Crystal record: TaV3Ir2Co4 (Pmc21)

TaV3Ir2Co4 was built from Ta2IrCo2 (P4/mbm) by replacing 75% of the Ta by V in an ordered pattern, then rearranging the V and Ta atoms into a pattern of space group Pmc21.

Method
Structure relaxed by r2SCAN in the program VASP. Also run on that structure: BEEF-vdW (VASP). Relaxed separately: PBEsol (VASP) and the machine-learned potential SevenNet-0.

Computing times, on virtual CPUs of a shared Intel Xeon server
Method | k-points | One run
r2SCAN (VASP) | 6×5×5 | not given
r2SCAN (GPAW) | 6×5×5 | 21 min on 8 CPUs
PBEsol (VASP) | 6×5×5 | not given
BEEF-vdW (VASP) | 6×5×5 | not given
SevenNet-0 | n/a | under 1 s on 1 CPU
One run is the wall time to compute the 20-atom cell from scratch, at fixed geometry with those k-points, plus any analysis of its bands, orbitals and charges, which differs between methods.

The properties listed below are for a state with no moment on Co. BEEF-vdW is a GGA with nonlocal correlation for dispersion forces, fitted with surface chemistry in mind. The density of states is a broadened average over interpolated bands, and can be 20% or more from the value at the Fermi level itself.

Structure
Orthorhombic, Pmc21 (No. 26), with a = 5.701 Å, b = 6.636 Å, c = 6.615 Å
Co 4c (0.254, 0.115, 0.865), 4c (0.225, 0.367, 0.117)
V 2a (0, 0.061, 0.161), 2b (1/2, 0.086, 0.170), 2a (0, 0.589, 0.309)
Ta 2b (1/2, 0.565, 0.317)
Ir 4c (0.245, 0.251, 0.493)

Properties
Formation energy (eV/atom): r2SCAN gives −0.223, PBEsol gives −0.297, SevenNet-0 gives −0.243
Volume per atom (Å³): r2SCAN gives 12.51, PBEsol gives 12.34, SevenNet-0 gives 13.08
Bulk modulus (GPa): SevenNet-0 gives 230
Density of states within 0.4 eV of E_F (states/eV per atom): r2SCAN gives 0.87, PBEsol gives 0.96, BEEF-vdW gives 0.98

It has no band gap in r2SCAN, and the states at the Fermi level are mainly Co d and V d.

Stability
At 0 K, SevenNet-0 finds no imaginary vibration at the zone centre. In r2SCAN another ordering, of space group Cmmm, lies 3 meV/atom lower.